Relaxed structures: ScLuAl2O6

Shear strain was applied to ScLuAl2O6 between [0001] and [1-100]. The strain is the decrease of the right angle between them, in hundredths of a radian. Only the atoms relaxed in the strained cells.

ScLuAl2O6 (P-3m1), +0.75% shear strain between [0001] and [1-100], relaxed in PBE (Quantum ESPRESSO):
{"group": "C2/m", "cell": {"a": 5.721, "b": 3.303, "c": 11.554, "beta": 90.43}, "sites": [["Al", "4i", 0.1668, 0.5, 0.2535], ["Lu", "2a", 0, 0, 0], ["O", "4i", 0.0001, 0, 0.2535], ["O", "4i", 0.1664, 0.5, 0.4145], ["O", "4i", 0.1672, 0.5, 0.0923], ["Sc", "2c", 0, 0, 0.5]]}

ScLuAl2O6 (P-3m1), +1.5% shear strain between [0001] and [1-100], relaxed in PBE (Quantum ESPRESSO):
{"group": "C2/m", "cell": {"a": 5.721, "b": 3.303, "c": 11.554, "beta": 90.86}, "sites": [["Al", "4i", 0.1669, 0.5, 0.2535], ["Lu", "2a", 0, 0, 0], ["O", "4i", 0.0003, 0, 0.2535], ["O", "4i", 0.166, 0.5, 0.4145], ["O", "4i", 0.1677, 0.5, 0.0923], ["Sc", "2c", 0, 0, 0.5]]}

ScLuAl2O6 (P-3m1), +2.25% shear strain between [0001] and [1-100], relaxed in PBE (Quantum ESPRESSO):
{"group": "C2/m", "cell": {"a": 5.721, "b": 3.303, "c": 11.554, "beta": 91.29}, "sites": [["Al", "4i", 0.167, 0.5, 0.2535], ["Lu", "2a", 0, 0, 0], ["O", "4i", 0.0004, 0, 0.2535], ["O", "4i", 0.1657, 0.5, 0.4145], ["O", "4i", 0.1683, 0.5, 0.0923], ["Sc", "2c", 0, 0, 0.5]]}
